Relaxed structures: YZr2Ni3Al3

The Y and Zr atoms of YZr2Ni3Al3 were arranged in different patterns on the sites that they share. All patterns used one cell of 18 atoms with 6 of these sites, and the atoms and the lattice relaxed.

YZr2Ni3Al3 (Amm2), relaxed in PBE (VASP):
{"group": "Amm2", "cell": {"a": 3.542, "b": 12.157, "c": 7.011}, "sites": [["Al", "2a", 0, 0, 0.2407], ["Al", "4d", 0, 0.126, 0.8819], ["Ni", "2b", 0.5, 0, 0.0054], ["Ni", "4d", 0, 0.1737, 0.4964], ["Y", "2b", 0.5, 0, 0.5864], ["Zr", "4e", 0.5, 0.2063, 0.2055]]}
